Relaxed structures: CrBiS2

In CrBiS2, every S atom was replaced by Se or Te. Each began in the structure of CrBiS2, and the atoms and the lattice relaxed within its symmetry.

CrBiS2 (R-3m), spin-polarized, relaxed in r2SCAN:
{"group": "R-3m", "cell": {"a": 3.519, "c": 24.508}, "sites": [["Bi", "3a", 0, 0, 0], ["Cr", "3b", 0, 0, 0.5], ["S", "6c", 0, 0, 0.1145]]}

CrBiS2 (R-3m), spin-polarized, relaxed in PBEsol:
{"group": "R-3m", "cell": {"a": 3.458, "c": 24.328}, "sites": [["Bi", "3a", 0, 0, 0], ["Cr", "3b", 0, 0, 0.5], ["S", "6c", 0, 0, 0.1149]]}

CrBiSe2 (R-3m), spin-polarized, unstable to distortion according to a learned potential, relaxed in PBEsol:
{"group": "R-3m", "cell": {"a": 3.575, "c": 25.653}, "sites": [["Bi", "3a", 0, 0, 0], ["Cr", "3b", 0, 0, 0.5], ["Se", "6c", 0, 0, 0.1135]]}

CrBiSe2 (R-3m), held on the lattice of CrBiS2, spin-polarized, relaxed in r2SCAN:
{"group": "R-3m", "cell": {"a": 3.518, "c": 24.511}, "sites": [["Bi", "3a", 0, 0, 0], ["Cr", "3b", 0, 0, 0.5], ["Se", "6c", 0, 0, 0.112]]}

CrBiSe2 (R-3m), held on the lattice of CrBiS2, spin-polarized, relaxed in PBEsol:
{"group": "R-3m", "cell": {"a": 3.458, "c": 24.328}, "sites": [["Bi", "3a", 0, 0, 0], ["Cr", "3b", 0, 0, 0.5], ["Se", "6c", 0, 0, 0.1122]]}
